TaTiN2 (P-62m)

TaTiN2 was derived from TaNbN2 (P-62m; itself made from TaN by substitution) by replacing Nb by Ti.

r2SCAN: meta-GGA DFT (our DFT code), gave the structure
PBEsol: plane-wave DFT (our DFT code), relaxed for itself

Computing times, on virtual CPUs of a shared AMD EPYC server
Method | k-points | One run
r2SCAN (our DFT code) | 7×7×6 | 47 s on 1 CPU
PBEsol (our DFT code) | 7×7×6 | 33 s on 1 CPU
MS2 (GPAW) | 7×7×6 | not given
rMS-RPBEl (VASP) | 7×7×6 | not given
HSE06 (our DFT code) | 7×7×6 | 52 s on 6 CPUs
PBEsol+DMFT (w2dynamics) | 10×10×8 | not given
One run is the wall time to compute the 12-atom cell from scratch, at fixed geometry with those k-points, plus any analysis of its bands, orbitals and charges, which differs between methods. DMFT's k-points and times are for primitive cells, which can have fewer atoms, and one run covers its bands and all the iterations of its loop.

The resistivity is only the part that phonons cause in a perfect, ordered crystal, by the Boltzmann equation with harmonic phonons and no thermal expansion. In tests, half of 74 compounds measured 1.1 to 2 times r2SCAN's value, or 1.2 to 2.1 times PBEsol's, in part from their defects. A quarter measured more, carbides often several times as much, and a few about a third less than was computed. Spin-orbit coupling is left out, and can matter with Ta: in tests with Ta, W, Re, Ir and Pt, leaving it out put the resistivity 4 to 36% low. The mean over directions is the inverse of the mean conductivity, and is near a polycrystal's value.

Method | Formation energy (eV/atom) | Volume per atom (Å³) | Resistivity from phonons at 300 K (mean over directions), in μΩ cm | Bulk modulus (GPa)
r2SCAN | −1.448 | 10.23 | 34.6 | n/a
PBEsol | −1.460 | 10.07 | 24.3 | 319

It has no band gap in r2SCAN, and the states at the Fermi level are mainly Ti d and Ta d. It has none in HSE06 either. Dynamical mean-field theory (PBEsol+DMFT in w2dynamics; U = 4.6 eV and J = 0.57 eV on Ti d; a static U of 6 eV on N p) describes the paramagnet at 600 K. Such results depend on U and J, and some true Mott insulators stay metals. The paramagnet is a Fermi liquid. It has a mass enhancement of 1.1 and no large unscreened d moment.

At 0 K, r2SCAN finds no imaginary vibration in a supercell of 96 atoms.

The crystal is hexagonal (P-62m). Its primitive cell in extended XYZ format, in Å:
12
Lattice="5.0474 0 0 -2.5237 4.3711 0 0 0 5.5653" pbc="T T T"
N 1.68 0 1.384
N 1.68 0 4.181
N 1.684 2.917 1.384
N 1.684 2.917 4.181
N -0.84 1.455 1.384
N -0.84 1.455 4.181
Ti 0 0 2.783
Ti 0 2.914 0
Ti 2.524 1.457 0
Ta 0 0 0
Ta 0 2.914 2.783
Ta 2.524 1.457 2.783